Relaxed structures: CaMg6Y

In CaMg6Y, every Ca atom was replaced by Sc or Sr. Each began in the structure of CaMg6Y, and the atoms and the lattice relaxed within its symmetry.

CaMg6Y (P4/mmm), relaxed in LDA (VASP):
{"group": "P4/mmm", "cell": {"a": 6.547, "c": 4.591}, "sites": [["Ca", "1a", 0, 0, 0], ["Mg", "2f", 0, 0.5, 0], ["Mg", "4k", 0.2559, 0.2559, 0.5], ["Y", "1c", 0.5, 0.5, 0]]}

CaMg6Y (P4/mmm), relaxed in SCAN+rVV10 (VASP):
{"group": "P4/mmm", "cell": {"a": 6.657, "c": 4.666}, "sites": [["Ca", "1a", 0, 0, 0], ["Mg", "2f", 0, 0.5, 0], ["Mg", "4k", 0.2564, 0.2564, 0.5], ["Y", "1c", 0.5, 0.5, 0]]}

CaMg6Y (P4/mmm), relaxed in r2SCAN+SOC (our DFT code):
{"group": "P4/mmm", "cell": {"a": 6.694, "c": 4.676}, "sites": [["Ca", "1a", 0, 0, 0], ["Mg", "2f", 0, 0.5, 0], ["Mg", "4k", 0.2562, 0.2562, 0.5], ["Y", "1c", 0.5, 0.5, 0]]}

CaMg6Y (P4/mmm), relaxed in HSE06 (our DFT code):
{"group": "P4/mmm", "cell": {"a": 6.738, "c": 4.663}, "sites": [["Ca", "1a", 0, 0, 0], ["Mg", "2f", 0, 0.5, 0], ["Mg", "4k", 0.258, 0.258, 0.5], ["Y", "1c", 0.5, 0.5, 0]]}

ScMg6Y (P4/mmm), relaxed in r2SCAN (our DFT code):
{"group": "P4/mmm", "cell": {"a": 6.488, "c": 4.585}, "sites": [["Mg", "2f", 0, 0.5, 0], ["Mg", "4k", 0.2446, 0.2446, 0.5], ["Sc", "1a", 0, 0, 0], ["Y", "1c", 0.5, 0.5, 0]]}

ScMg6Y (P4/mmm), relaxed in PBEsol (our DFT code):
{"group": "P4/mmm", "cell": {"a": 6.441, "c": 4.554}, "sites": [["Mg", "2f", 0, 0.5, 0], ["Mg", "4k", 0.2449, 0.2449, 0.5], ["Sc", "1a", 0, 0, 0], ["Y", "1c", 0.5, 0.5, 0]]}

ScMg6Y (P4/mmm), relaxed in LDA (VASP):
{"group": "P4/mmm", "cell": {"a": 6.36, "c": 4.499}, "sites": [["Mg", "2f", 0, 0.5, 0], ["Mg", "4k", 0.2448, 0.2448, 0.5], ["Sc", "1a", 0, 0, 0], ["Y", "1c", 0.5, 0.5, 0]]}

ScMg6Y (P4/mmm), relaxed in r2SCAN+SOC (our DFT code):
{"group": "P4/mmm", "cell": {"a": 6.493, "c": 4.578}, "sites": [["Mg", "2f", 0, 0.5, 0], ["Mg", "4k", 0.2446, 0.2446, 0.5], ["Sc", "1a", 0, 0, 0], ["Y", "1c", 0.5, 0.5, 0]]}

ScMg6Y (P4/mmm), relaxed in HSE06 (our DFT code):
{"group": "P4/mmm", "cell": {"a": 6.523, "c": 4.554}, "sites": [["Mg", "2f", 0, 0.5, 0], ["Mg", "4k", 0.2447, 0.2447, 0.5], ["Sc", "1a", 0, 0, 0], ["Y", "1c", 0.5, 0.5, 0]]}

SrMg6Y (P4/mmm), relaxed in r2SCAN (our DFT code):
{"group": "P4/mmm", "cell": {"a": 6.805, "c": 4.778}, "sites": [["Mg", "2f", 0, 0.5, 0], ["Mg", "4k", 0.263, 0.263, 0.5], ["Sr", "1a", 0, 0, 0], ["Y", "1c", 0.5, 0.5, 0]]}

SrMg6Y (P4/mmm), relaxed in PBEsol (our DFT code):
{"group": "P4/mmm", "cell": {"a": 6.743, "c": 4.738}, "sites": [["Mg", "2f", 0, 0.5, 0], ["Mg", "4k", 0.2627, 0.2627, 0.5], ["Sr", "1a", 0, 0, 0], ["Y", "1c", 0.5, 0.5, 0]]}

SrMg6Y (P4/mmm), relaxed in LDA (VASP):
{"group": "P4/mmm", "cell": {"a": 6.66, "c": 4.675}, "sites": [["Mg", "2f", 0, 0.5, 0], ["Mg", "4k", 0.2627, 0.2627, 0.5], ["Sr", "1a", 0, 0, 0], ["Y", "1c", 0.5, 0.5, 0]]}

SrMg6Y (P4/mmm), relaxed in SCAN+rVV10 (VASP):
{"group": "P4/mmm", "cell": {"a": 6.759, "c": 4.766}, "sites": [["Mg", "2f", 0, 0.5, 0], ["Mg", "4k", 0.2628, 0.2628, 0.5], ["Sr", "1a", 0, 0, 0], ["Y", "1c", 0.5, 0.5, 0]]}

SrMg6Y (P4/mmm), relaxed in r2SCAN+SOC (our DFT code):
{"group": "P4/mmm", "cell": {"a": 6.816, "c": 4.763}, "sites": [["Mg", "2f", 0, 0.5, 0], ["Mg", "4k", 0.2632, 0.2632, 0.5], ["Sr", "1a", 0, 0, 0], ["Y", "1c", 0.5, 0.5, 0]]}

SrMg6Y (P4/mmm), relaxed in HSE06 (our DFT code):
{"group": "P4/mmm", "cell": {"a": 6.847, "c": 4.761}, "sites": [["Mg", "2f", 0, 0.5, 0], ["Mg", "4k", 0.2641, 0.2641, 0.5], ["Sr", "1a", 0, 0, 0], ["Y", "1c", 0.5, 0.5, 0]]}

SrMg6Y (P4/mmm), held on the lattice of CaMg6Y, relaxed in r2SCAN (our DFT code):
{"group": "P4/mmm", "cell": {"a": 6.689, "c": 4.683}, "sites": [["Mg", "2f", 0, 0.5, 0], ["Mg", "4k", 0.2615, 0.2615, 0.5], ["Sr", "1a", 0, 0, 0], ["Y", "1c", 0.5, 0.5, 0]]}

SrMg6Y (P4/mmm), held on the lattice of CaMg6Y, relaxed in PBEsol (our DFT code):
{"group": "P4/mmm", "cell": {"a": 6.63, "c": 4.657}, "sites": [["Mg", "2f", 0, 0.5, 0], ["Mg", "4k", 0.2613, 0.2613, 0.5], ["Sr", "1a", 0, 0, 0], ["Y", "1c", 0.5, 0.5, 0]]}

SrMg6Y (P4/mmm), held on the lattice of CaMg6Y, relaxed in LDA (VASP):
{"group": "P4/mmm", "cell": {"a": 6.547, "c": 4.591}, "sites": [["Mg", "2f", 0, 0.5, 0], ["Mg", "4k", 0.2612, 0.2612, 0.5], ["Sr", "1a", 0, 0, 0], ["Y", "1c", 0.5, 0.5, 0]]}

SrMg6Y (P4/mmm), held on the lattice of CaMg6Y, relaxed in r2SCAN+SOC (our DFT code):
{"group": "P4/mmm", "cell": {"a": 6.693, "c": 4.677}, "sites": [["Mg", "2f", 0, 0.5, 0], ["Mg", "4k", 0.2617, 0.2617, 0.5], ["Sr", "1a", 0, 0, 0], ["Y", "1c", 0.5, 0.5, 0]]}

SrMg6Y (P4/mmm), held on the lattice of CaMg6Y, relaxed in HSE06 (our DFT code):
{"group": "P4/mmm", "cell": {"a": 6.727, "c": 4.679}, "sites": [["Mg", "2f", 0, 0.5, 0], ["Mg", "4k", 0.2627, 0.2627, 0.5], ["Sr", "1a", 0, 0, 0], ["Y", "1c", 0.5, 0.5, 0]]}
